Relaxed structures: HFeSe2

The amount of Mg in strained HFeSe2 was varied, by putting it in place of one Fe atom in cells of 32 and 16 atoms. In each cell the atoms and the lattice normal to the strained plane relaxed.

HFeSe2 (Pnnm), under +0.8% of biaxial strain in the (001) plane (on the ordered crystal's own axes), spin-polarized, relaxed in PBEsol (VASP):
{"group": "Pnnm", "cell": {"a": 5.243, "b": 5.842, "c": 3.595}, "sites": [["Fe", "2d", 0, 0.5, 0.5], ["H", "2b", 0, 0, 0.5], ["Se", "4g", 0.2305, 0.6646, 0]]}

Mg substituting for Fe in HFeSe2 (Pnnm), under +0.8% of biaxial strain in the (001) plane (on the ordered crystal's own axes), 12.5% Mg, spin-polarized, relaxed in PBEsol (VASP):
{"group": "C2/m", "cell": {"a": 10.486, "b": 14.678, "c": 7.85, "beta": 131.91}, "sites": [["Fe", "2d", 0, 0.5, 0.5], ["Fe", "4g", 0, 0.1255, 0], ["Fe", "4g", 0, 0.3696, 0], ["Fe", "4h", 0, 0.2547, 0.5], ["H", "4e", 0.25, 0.25, 0], ["H", "4i", 0.2481, 0.5, 0.0036], ["H", "8j", 0.2488, 0.1273, 0.503], ["Mg", "2c", 0, 0, 0.5], ["Se", "4i", 0.0323, 0, 0.8486], ["Se", "4i", 0.0326, 0.5, 0.8391], ["Se", "8j", 0.0336, 0.2486, 0.8352], ["Se", "8j", 0.1966, 0.3763, 0.6637], ["Se", "8j", 0.207, 0.1353, 0.6752]]}

Mg substituting for Fe in HFeSe2 (Pnnm), under +0.8% of biaxial strain in the (001) plane (on the ordered crystal's own axes), 25% Mg, spin-polarized, relaxed in PBEsol (VASP):
{"group": "C2/m", "cell": {"a": 10.486, "b": 7.518, "c": 7.85, "beta": 131.91}, "sites": [["Fe", "2b", 0, 0.5, 0], ["Fe", "4h", 0, 0.2581, 0.5], ["H", "4e", 0.25, 0.25, 0], ["H", "4i", 0.2452, 0, 0.4969], ["Mg", "2a", 0, 0, 0], ["Se", "4i", 0.1858, 0.5, 0.648], ["Se", "4i", 0.1916, 0, 0.6638], ["Se", "8j", 0.0316, 0.2666, 0.8257]]}
